Relaxed structures: W3MoSSe7

One point defect at a time was put into W3MoSSe7: Se vacancy (site 3 of 7); Se vacancy (site 6 of 7); W vacancy (site 2 of 3). The perfect cell has 24 atoms. Its lattice was held, and the atoms relaxed.

A neutral Se vacancy (site 3 of 7) in W3MoSSe7 (Pm), 24-atom cell, relaxed in r2SCAN+rVV10:
23
Lattice="5.6895 3.2858 0.0012 -5.6895 3.2858 -0.0012 0.0028 3.2858 13.0696" pbc="T T T"
Se -4.748 3.285 1.575
Se 0.942 3.286 1.577
S -1.904 1.643 1.733
S -1.904 4.929 1.731
Mo -0.979 3.286 3.246
W -3.77 4.929 3.235
W 1.919 4.929 3.24
Mo -0.979 6.571 3.246
Se 0.944 3.283 4.895
Se -1.904 4.929 4.935
Se 3.789 4.929 4.937
Se 0.944 6.574 4.895
Se -0.94 3.282 8.138
Se 1.909 4.929 8.139
Se -0.94 6.575 8.138
W 1.003 3.205 9.805
W -1.981 4.929 9.801
W 3.803 4.929 9.793
W 1.003 6.653 9.805
Se 1.873 4.929 11.438
Se -0.926 6.541 11.439
Se 4.764 6.602 11.44
Se 1.909 8.214 11.539

A neutral Se vacancy (site 3 of 7) in W3MoSSe7 (Pm), 24-atom cell, relaxed in rVV10:
23
Lattice="5.7763 3.336 0.0007 -5.7763 3.336 -0.0007 0.0016 3.336 13.101" pbc="T T T"
Se -4.822 3.336 1.551
Se 0.954 3.336 1.552
S -1.934 1.668 1.72
S -1.933 5.004 1.717
W -3.826 5.004 3.24
W 1.949 5.004 3.245
Mo -0.996 3.336 3.252
Mo -0.996 6.672 3.252
Se 0.958 3.333 4.931
Se 0.958 6.675 4.931
Se -1.933 5.004 4.974
Se 3.848 5.004 4.975
Se -0.954 3.334 8.128
Se 1.935 5.004 8.13
Se -0.954 6.674 8.128
W 1.023 3.243 9.825
W -2.023 5.004 9.82
W 3.86 5.004 9.811
W 1.023 6.765 9.825
Se 1.902 5.004 11.487
Se -0.941 6.642 11.488
Se 4.835 6.702 11.489
Se 1.938 8.34 11.605

A neutral Se vacancy (site 6 of 7) in W3MoSSe7 (Pm), 24-atom cell, relaxed in r2SCAN+rVV10:
23
Lattice="5.6895 3.2858 0.0012 -5.6895 3.2858 -0.0012 0.0028 3.2858 13.0696" pbc="T T T"
Se -4.761 3.308 1.587
Se 0.928 3.263 1.588
S -1.864 1.643 1.748
S -1.896 4.929 1.706
Mo -1.01 3.332 3.242
W -3.709 4.929 3.221
W 1.931 4.929 3.238
Mo -1.01 6.525 3.242
Se 0.962 3.286 4.883
Se 3.782 4.929 4.937
Se 0.962 6.571 4.883
Se -0.946 3.289 8.129
Se -3.788 4.929 8.13
Se 1.898 4.929 8.132
Se -0.946 6.569 8.129
W 0.949 3.286 9.802
W -1.893 4.929 9.802
W 3.796 4.929 9.799
W 0.949 6.572 9.802
Se 1.901 4.929 11.471
Se -0.949 6.573 11.474
Se 4.74 6.571 11.475
Se 1.9 8.214 11.473

A neutral Se vacancy (site 6 of 7) in W3MoSSe7 (Pm), 24-atom cell, relaxed in rVV10:
23
Lattice="5.7763 3.336 0.0007 -5.7763 3.336 -0.0007 0.0016 3.336 13.101" pbc="T T T"
Se 0.942 3.314 1.567
Se -4.834 3.358 1.567
S -1.893 1.668 1.738
S -1.924 5.004 1.688
Mo -1.029 3.387 3.25
W -3.757 5.004 3.23
W 1.963 5.004 3.246
Mo -1.029 6.621 3.25
Se 0.975 3.336 4.92
Se 0.975 6.672 4.92
Se 3.842 5.004 4.977
Se -0.963 3.34 8.121
Se -3.847 5.004 8.122
Se 1.925 5.004 8.124
Se -0.963 6.668 8.121
W 0.962 3.335 9.826
W -1.923 5.004 9.826
W 3.854 5.004 9.822
W 0.962 6.673 9.826
Se 1.93 5.004 11.526
Se -0.966 6.673 11.53
Se 4.811 6.671 11.531
Se 1.928 8.34 11.529

A neutral W vacancy (site 2 of 3) in W3MoSSe7 (Pm), 24-atom cell, relaxed in r2SCAN+rVV10:
23
Lattice="5.6895 3.2858 0.0012 -5.6895 3.2858 -0.0012 0.0028 3.2858 13.0696" pbc="T T T"
Se 0.757 3.642 1.456
Se 0.757 6.215 1.456
S -1.879 1.643 1.793
S -2.241 4.929 2.043
Mo -1.003 3.389 3.25
Mo -1.003 6.468 3.25
W 1.941 4.929 3.303
Se 1.099 3.153 4.706
Se 1.099 6.704 4.706
Se 3.872 4.929 4.936
Se -1.535 4.929 5.166
Se -0.94 3.275 8.13
Se -3.79 4.929 8.123
Se 1.894 4.929 8.121
Se -0.94 6.582 8.13
W 0.951 3.286 9.8
W -1.886 4.929 9.785
W 3.789 4.929 9.801
W 0.951 6.572 9.8
Se 1.894 4.929 11.475
Se -0.953 6.571 11.467
Se 4.736 6.572 11.468
Se 1.915 8.214 11.455

A neutral W vacancy (site 2 of 3) in W3MoSSe7 (Pm), 24-atom cell, relaxed in rVV10:
23
Lattice="5.7763 3.336 0.0007 -5.7763 3.336 -0.0007 0.0016 3.336 13.101" pbc="T T T"
Se 0.791 3.612 1.453
Se 0.791 6.395 1.453
S -1.916 1.668 1.748
S -2.272 5.004 2.018
Mo -1.013 3.438 3.217
Mo -1.013 6.57 3.217
W 1.965 5.004 3.291
Se 1.1 3.222 4.753
Se 1.1 6.786 4.753
Se 3.936 5.004 4.938
Se -1.521 5.004 5.191
Se -0.961 3.324 8.132
Se -3.854 5.004 8.123
Se 1.917 5.004 8.121
Se -0.961 6.684 8.132
W 0.96 3.336 9.833
W -1.921 5.004 9.818
W 3.84 5.004 9.835
W 0.96 6.672 9.833
Se 1.918 5.004 11.541
Se -0.974 6.671 11.533
Se 4.802 6.673 11.534
Se 1.94 8.34 11.518
